Relaxed structures: Fe4Co3Ni

A uniaxial stress strained Fe4Co3Ni along [110]. Positive strain is tensile. Indices refer to the conventional cell of the ordered crystal (P4/mmm). On the cubic axes of the simpler crystal in which Co and Ni aren't told apart, [110] is of the type <100>. The atoms and the rest of the lattice relaxed, so that the only stress is the imposed one.

Fe4Co3Ni (P4/mmm), spin-polarized, relaxed in PBE (Quantum ESPRESSO):
{"group": "P4/mmm", "cell": {"a": 4.028, "c": 5.676}, "sites": [["Co", "1a", 0, 0, 0], ["Co", "1c", 0.5, 0.5, 0], ["Co", "1d", 0.5, 0.5, 0.5], ["Fe", "4i", 0, 0.5, 0.248], ["Ni", "1b", 0, 0, 0.5]]}

Fe4Co3Ni (P4/mmm), +0.5% uniaxial strain along [110], spin-polarized, relaxed in PBE (Quantum ESPRESSO):
{"group": "Cmmm", "cell": {"a": 5.678, "b": 5.725, "c": 5.669}, "sites": [["Co", "2a", 0, 0, 0], ["Co", "2b", 0, 0.5, 0], ["Co", "2c", 0, 0.5, 0.5], ["Fe", "8m", 0.25, 0.25, 0.2481], ["Ni", "2d", 0, 0, 0.5]]}

Fe4Co3Ni (P4/mmm), +1% uniaxial strain along [110], spin-polarized, relaxed in PBE (Quantum ESPRESSO):
{"group": "Cmmm", "cell": {"a": 5.668, "b": 5.753, "c": 5.654}, "sites": [["Co", "2a", 0, 0, 0], ["Co", "2b", 0, 0.5, 0], ["Co", "2c", 0, 0.5, 0.5], ["Fe", "8m", 0.25, 0.25, 0.2482], ["Ni", "2d", 0, 0, 0.5]]}

Fe4Co3Ni (P4/mmm), +1.5% uniaxial strain along [110], spin-polarized, relaxed in PBE (Quantum ESPRESSO):
{"group": "Cmmm", "cell": {"a": 5.655, "b": 5.782, "c": 5.645}, "sites": [["Co", "2a", 0, 0, 0], ["Co", "2b", 0, 0.5, 0], ["Co", "2c", 0, 0.5, 0.5], ["Fe", "8m", 0.25, 0.25, 0.2483], ["Ni", "2d", 0, 0, 0.5]]}

Fe4Co3Ni (P4/mmm), +1.5% uniaxial strain along [110], other dimensions held, spin-polarized, relaxed in PBE (Quantum ESPRESSO):
{"group": "Cmmm", "cell": {"a": 5.696, "b": 5.782, "c": 5.676}, "sites": [["Co", "2a", 0, 0, 0], ["Co", "2b", 0, 0.5, 0], ["Co", "2c", 0, 0.5, 0.5], ["Fe", "8m", 0.25, 0.25, 0.2482], ["Ni", "2d", 0, 0, 0.5]]}
